Relaxed structures: BeLiVO4

Biaxial strain was applied to BeLiVO4 in the (100) plane. Positive strain is tensile. The atoms and the rest of the lattice relaxed, so that the only stress is the imposed one.

BeLiVO4 (I-4), relaxed in optB88-vdW (VASP):
{"group": "I-4", "cell": {"a": 4.495, "c": 7.692}, "sites": [["Be", "2d", 0, 0.5, 0.75], ["Li", "2a", 0, 0, 0], ["O", "8g", 0.1772, 0.2672, 0.6239], ["V", "2b", 0, 0, 0.5]]}

BeLiVO4 (I-4), +0.75% biaxial strain in the (100) plane, relaxed in r2SCAN (our DFT code):
{"group": "C2", "cell": {"a": 6.356, "b": 7.687, "c": 4.468, "beta": 134.6}, "sites": [["Be", "2b", 0, 0.2497, 0.5], ["Li", "2a", 0, 0.9986, 0], ["O", "4c", 0.1717, 0.3769, 0.9052], ["O", "4c", 0.2337, 0.1235, 0.5612], ["V", "2a", 0, 0.5009, 0]]}

BeLiVO4 (I-4), +0.75% biaxial strain in the (100) plane, relaxed in PBEsol (our DFT code):
{"group": "C2", "cell": {"a": 6.358, "b": 7.713, "c": 4.47, "beta": 134.59}, "sites": [["Be", "2b", 0, 0.2497, 0.5], ["Li", "2a", 0, 0.9986, 0], ["O", "4c", 0.1708, 0.3772, 0.9039], ["O", "4c", 0.2334, 0.1232, 0.5618], ["V", "2a", 0, 0.5009, 0]]}

BeLiVO4 (I-4), +0.75% biaxial strain in the (100) plane, relaxed in optB88-vdW (VASP):
{"group": "C2", "cell": {"a": 6.359, "b": 7.749, "c": 4.469, "beta": 134.59}, "sites": [["Be", "2b", 0, 0.2497, 0.5], ["Li", "2a", 0, 0.9986, 0], ["O", "4c", 0.1752, 0.3766, 0.9078], ["O", "4c", 0.2328, 0.1237, 0.5566], ["V", "2a", 0, 0.501, 0]]}

BeLiVO4 (I-4), +1.5% biaxial strain in the (100) plane, relaxed in r2SCAN (our DFT code):
{"group": "C2", "cell": {"a": 6.359, "b": 7.744, "c": 4.445, "beta": 134.2}, "sites": [["Be", "2b", 0, 0.2495, 0.5], ["Li", "2a", 0, 0.9973, 0], ["O", "4c", 0.1697, 0.3774, 0.9029], ["O", "4c", 0.2338, 0.1233, 0.5625], ["V", "2a", 0, 0.5018, 0]]}

BeLiVO4 (I-4), +1.5% biaxial strain in the (100) plane, relaxed in PBEsol (our DFT code):
{"group": "C2", "cell": {"a": 6.36, "b": 7.77, "c": 4.447, "beta": 134.18}, "sites": [["Be", "2b", 0, 0.2495, 0.5], ["Li", "2a", 0, 0.9973, 0], ["O", "4c", 0.1688, 0.3777, 0.9015], ["O", "4c", 0.2335, 0.123, 0.5632], ["V", "2a", 0, 0.5018, 0]]}

BeLiVO4 (I-4), +1.5% biaxial strain in the (100) plane, relaxed in optB88-vdW (VASP):
{"group": "C2", "cell": {"a": 6.36, "b": 7.807, "c": 4.443, "beta": 134.17}, "sites": [["Be", "2b", 0, 0.2495, 0.5], ["Li", "2a", 0, 0.9972, 0], ["O", "4c", 0.1733, 0.3771, 0.9056], ["O", "4c", 0.2328, 0.1236, 0.5577], ["V", "2a", 0, 0.5019, 0]]}

BeLiVO4 (I-4), +2.25% biaxial strain in the (100) plane, relaxed in r2SCAN (our DFT code):
{"group": "C2", "cell": {"a": 6.362, "b": 7.802, "c": 4.422, "beta": 133.79}, "sites": [["Be", "2b", 0, 0.2492, 0.5], ["Li", "2a", 0, 0.996, 0], ["O", "4c", 0.1677, 0.3779, 0.9006], ["O", "4c", 0.2339, 0.1232, 0.564], ["V", "2a", 0, 0.5027, 0]]}

BeLiVO4 (I-4), +2.25% biaxial strain in the (100) plane, relaxed in PBEsol (our DFT code):
{"group": "C2", "cell": {"a": 6.363, "b": 7.828, "c": 4.424, "beta": 133.77}, "sites": [["Be", "2b", 0, 0.2492, 0.5], ["Li", "2a", 0, 0.9961, 0], ["O", "4c", 0.1668, 0.3782, 0.8992], ["O", "4c", 0.2336, 0.1229, 0.5648], ["V", "2a", 0, 0.5026, 0]]}

BeLiVO4 (I-4), +2.25% biaxial strain in the (100) plane, relaxed in optB88-vdW (VASP):
{"group": "C2", "cell": {"a": 6.361, "b": 7.864, "c": 4.417, "beta": 133.74}, "sites": [["Be", "2b", 0, 0.2492, 0.5], ["Li", "2a", 0, 0.9958, 0], ["O", "4c", 0.1715, 0.3776, 0.9034], ["O", "4c", 0.2328, 0.1235, 0.5589], ["V", "2a", 0, 0.5028, 0]]}

BeLiVO4 (I-4), +2.25% biaxial strain in the (100) plane, other dimensions held, relaxed in r2SCAN (our DFT code):
{"group": "C2", "cell": {"a": 6.425, "b": 7.802, "c": 4.492, "beta": 134.36}, "sites": [["Be", "2b", 0, 0.2495, 0.5], ["Li", "2a", 0, 0.9976, 0], ["O", "4c", 0.1648, 0.3779, 0.8983], ["O", "4c", 0.2336, 0.1228, 0.5674], ["V", "2a", 0, 0.5015, 0]]}

BeLiVO4 (I-4), +2.25% biaxial strain in the (100) plane, other dimensions held, relaxed in PBEsol (our DFT code):
{"group": "C2", "cell": {"a": 6.427, "b": 7.828, "c": 4.494, "beta": 134.36}, "sites": [["Be", "2b", 0, 0.2495, 0.5], ["Li", "2a", 0, 0.9976, 0], ["O", "4c", 0.1638, 0.3782, 0.8968], ["O", "4c", 0.2331, 0.1225, 0.5681], ["V", "2a", 0, 0.5015, 0]]}

BeLiVO4 (I-4), +2.25% biaxial strain in the (100) plane, other dimensions held, relaxed in optB88-vdW (VASP):
{"group": "C2", "cell": {"a": 6.429, "b": 7.864, "c": 4.495, "beta": 134.36}, "sites": [["Be", "2b", 0, 0.2495, 0.5], ["Li", "2a", 0, 0.9975, 0], ["O", "4c", 0.1684, 0.3777, 0.9008], ["O", "4c", 0.2325, 0.123, 0.5627], ["V", "2a", 0, 0.5016, 0]]}
